Crystal record: VWRh6 (P4/mmm)

The starting structure is a calculated one from the Alexandria database (agm005769064).

We optimised the atoms and lattice with plane-wave r2SCAN in our DFT code, keeping the symmetry. For comparison we relaxed it with the hybrid HSE06 (our DFT code) and PBEsol (our DFT code).

Computing times, on virtual CPUs of a shared AMD EPYC server
Method | k-points | One run
r2SCAN (our DFT code) | 7×7×9 | 52 s on 1 CPU
PBEsol (our DFT code) | 7×7×9 | 36 s on 1 CPU
SCAN+rVV10 (VASP) | 7×7×9 | not given
r2SCAN+SOC (our DFT code) | 7×7×9 | 71 s on 2 CPUs
HSE06 (our DFT code) | 6×6×7 | 65 s on 4 CPUs
HSEsol (our DFT code) | 6×6×7 | 63 s on 4 CPUs
One run is the wall time to compute the 8-atom cell from scratch, at fixed geometry with those k-points, plus any analysis of its bands, orbitals and charges, which differs between methods.

The resistivity is only the part that phonons cause in a perfect, ordered crystal, by the Boltzmann equation with harmonic phonons and no thermal expansion. In tests, half of 74 compounds measured 1.1 to 2 times r2SCAN's value, or 1.2 to 2.1 times PBEsol's, in part from their defects. A quarter measured more, carbides often several times as much, and a few about a third less than was computed. Spin-orbit coupling is left out, and can matter with W: in tests with Ta, W, Re, Ir and Pt, leaving it out put the resistivity 4 to 36% low. The mean over directions is the inverse of the mean conductivity, and is near a polycrystal's value. HSE06 tends to make a metal's bands too wide and its moments too large, so a GGA is often nearer to measurement.

Method | Formation energy (eV/atom) | Volume per atom (Å³) | Resistivity from phonons at 300 K (mean over directions), in μΩ cm | Bulk modulus (GPa)
r2SCAN | −0.332 | 13.77 | 11.3 | n/a
HSE06 | −0.420 | 13.55 | n/a | n/a
PBEsol | −0.331 | 13.58 | 10.8 | 303

It has no band gap in r2SCAN, and the states at the Fermi level are mainly Rh d. It has none in HSE06 or HSEsol either.

At 0 K, r2SCAN finds no imaginary vibration in a supercell of 128 atoms.

data_VWRh6
_symmetry_space_group_name_H-M 'P4/mmm'
_symmetry_Int_Tables_number 123
_cell_length_a 5.38
_cell_length_b 5.38
_cell_length_c 3.806
_cell_angle_alpha 90
_cell_angle_beta 90
_cell_angle_gamma 90
loop_
_atom_site_label
_atom_site_fract_x
_atom_site_fract_y
_atom_site_fract_z
V1 0 0 0
Rh1 0 0.5 0
Rh2 0.2487 0.2487 0.5
W1 0.5 0.5 0